HfPS (P4/nmm)

HfPS was derived from ZrPS (P4/nmm) by replacing Zr by Hf.

How was it computed?
The geometry is from r2SCAN (our DFT code, 500 eV cutoff) under symmetry constraints. Values from PBEsol (our DFT code) follow a separate relaxation.

Computing times, on virtual CPUs of a shared AMD EPYC server
Method | k-points | One run
r2SCAN (our DFT code) | 10×10×5 | 40 s on 1 CPU
PBEsol (our DFT code) | 10×10×5 | 26 s on 1 CPU
SCAN (GPAW) | 10×10×5 | not given
HSE06 (our DFT code) | 8×8×4 | 68 s on 2 CPUs
HISS (our DFT code) | 8×8×4 | 73 s on 2 CPUs
One run is the wall time to compute the 6-atom cell from scratch, at fixed geometry with those k-points, plus any analysis of its bands, orbitals and charges, which differs between methods.

The formation energy's elemental references include orthorhombic P and the S8 molecule. The plasma energy is the unscreened one, from the bands' slopes on the Fermi surface, which was sampled on a fine grid of its own, and not on the k-mesh. It is not the plasmon's energy, which is shifted by transitions between bands. Among metals that have been measured, Drude fits to optical data mostly come within 10% of such values for simple and noble metals. They are up to about 40% lower for transition metals and their compounds, and lower still for strongly correlated ones. The mean over directions is a root mean square, and can be far from the value in any one direction: here the values in the basal plane and along c differ by a factor of up to 3.3. Spin-orbit coupling can matter with Hf: in tests on metals with 5d elements, it lowered the plasma energy by 5% typically and 17% at most. The resistivity is only the part that phonons cause in a perfect, ordered crystal, by the Boltzmann equation with harmonic phonons and no thermal expansion. In tests, half of 74 compounds measured 1.1 to 2 times r2SCAN's value, or 1.2 to 2.1 times PBEsol's, in part from their defects. A quarter measured more, carbides often several times as much, and a few about a third less than was computed. Spin-orbit coupling is left out, and can matter with Hf: in tests with Ta, W, Re, Ir and Pt, leaving it out put the resistivity 4 to 36% low. The mean over directions is the inverse of the mean conductivity, and is near a polycrystal's value.

What does the calculation predict?
Formation energy (eV/atom): r2SCAN gives −1.308, PBEsol gives −1.284
Volume per atom (Å³): r2SCAN gives 16.63, PBEsol gives 16.08
Resistivity from phonons at 300 K (mean over directions), in μΩ cm: r2SCAN gives 33.3, PBEsol gives 28.4
Drude plasma energy (mean over directions), in eV: r2SCAN gives 5.25, PBEsol gives 5.18

It has no band gap in r2SCAN. It has none in HSE06 or HISS either.

What is known of its stability?
At 0 K, r2SCAN finds no imaginary vibration in a supercell of 192 atoms.

Where are the atoms?
{"space_group": "P4/nmm (No. 129, origin choice 1)", "abc_angstrom": [3.594, 3.594, 7.723], "angles": [90, 90, 90], "sites": [["P", "2a", 0, 0, 0], ["S", "2c", 0, 0.5, 0.3747], ["Hf", "2c", 0.5, 0, 0.2544]]}